Relaxed structures: Al2PAs

One point defect at a time was put into Al2PAs: Al vacancy (next to 4 P); P vacancy (site 2 of 2); Al-on-P antisite (site 2 of 2). The perfect cell has 32 atoms. Its lattice was held, and the atoms relaxed.

A neutral Al vacancy (next to 4 P) in Al2PAs (R3m), 32-atom cell, spin-polarized, relaxed in PBE (GPAW) (doubtful: the cell, or its vacuum, may be too small for this result):
31
Lattice="-3.9749 6.8847 0 -3.9749 -6.8847 0 3.9749 -2.2949 12.9883" pbc="T T T"
Al -5.757 -3.561 0.01
Al -2.192 -3.561 0.01
Al -3.975 0.339 0.188
P 0 0.11 2.306
P -2.001 -3.353 2.384
P -1.973 3.532 2.384
P -3.975 0.127 2.52
Al -2.05 -5.641 3.148
Al -1.924 1.244 3.148
Al -3.975 4.706 3.062
Al -3.975 -2.217 3.165
As -2.049 -5.712 5.626
As 0 -2.272 5.578
As -1.925 1.173 5.626
As -3.975 -2.244 5.654
Al -3.975 2.273 6.362
Al -1.967 -1.122 6.502
Al 1.968 -1.122 6.502
Al -3.975 -4.522 6.578
As 0 -4.796 8.803
As -1.959 -1.174 8.99
As 1.959 -1.174 8.99
As 0 2.341 9.083
Al -1.834 -3.5 9.754
Al 1.834 -3.5 9.754
Al 0 0.01 9.868
Al 0 -7.03 9.969
P -1.146 -3.707 12.051
P 1.146 -3.707 12.051
P 0 0.225 12.252
P 0 -7.292 12.356

A neutral P vacancy (site 2 of 2) in Al2PAs (R3m), 32-atom cell, spin-polarized, relaxed in PBE (GPAW):
{"group": "R3m", "cell": {"a": 7.95, "c": 38.965}, "sites": [["Al", "3a", 0, 0, 0.2527], ["Al", "3a", 0, 0, 0.5009], ["Al", "3a", 0, 0, 0.7474], ["Al", "3a", 0, 0, 0.991], ["Al", "9b", 0.0005, 0.5002, 0.5004], ["Al", "9b", 0.0017, 0.5009, 0.0004], ["Al", "9b", 0.0032, 0.5016, 0.7464], ["Al", "9b", 0.1683, 0.3365, 0.5882], ["As", "3a", 0, 0, 0.1891], ["As", "3a", 0, 0, 0.4355], ["As", "9b", 0.1667, 0.3334, 0.7699], ["As", "9b", 0.168, 0.336, 0.5238], ["P", "3a", 0, 0, 0.6862], ["P", "9b", 0.0011, 0.5006, 0.9393], ["P", "9b", 0.0075, 0.5038, 0.6845]]}

A neutral Al-on-P antisite (site 2 of 2) in Al2PAs (R3m), 32-atom cell, spin-polarized, relaxed in PBE (GPAW):
{"group": "R3m", "cell": {"a": 7.95, "c": 38.965}, "sites": [["Al", "3a", 0, 0, 0.0041], ["Al", "3a", 0, 0, 0.252], ["Al", "3a", 0, 0, 0.4983], ["Al", "3a", 0, 0, 0.7476], ["Al", "3a", 0, 0, 0.9391], ["Al", "9b", 0.0179, 0.509, 0.2509], ["Al", "9b", 0.1669, 0.3337, 0.8332], ["Al", "9b", 0.167, 0.334, 0.3337], ["Al", "9b", 0.1671, 0.3343, 0.0812], ["As", "3a", 0, 0, 0.1887], ["As", "3a", 0, 0, 0.4359], ["As", "9b", 0.0032, 0.5016, 0.1878], ["As", "9b", 0.1667, 0.3334, 0.7698], ["P", "3a", 0, 0, 0.6864], ["P", "9b", 0.0022, 0.5011, 0.939], ["P", "9b", 0.1685, 0.337, 0.0204]]}
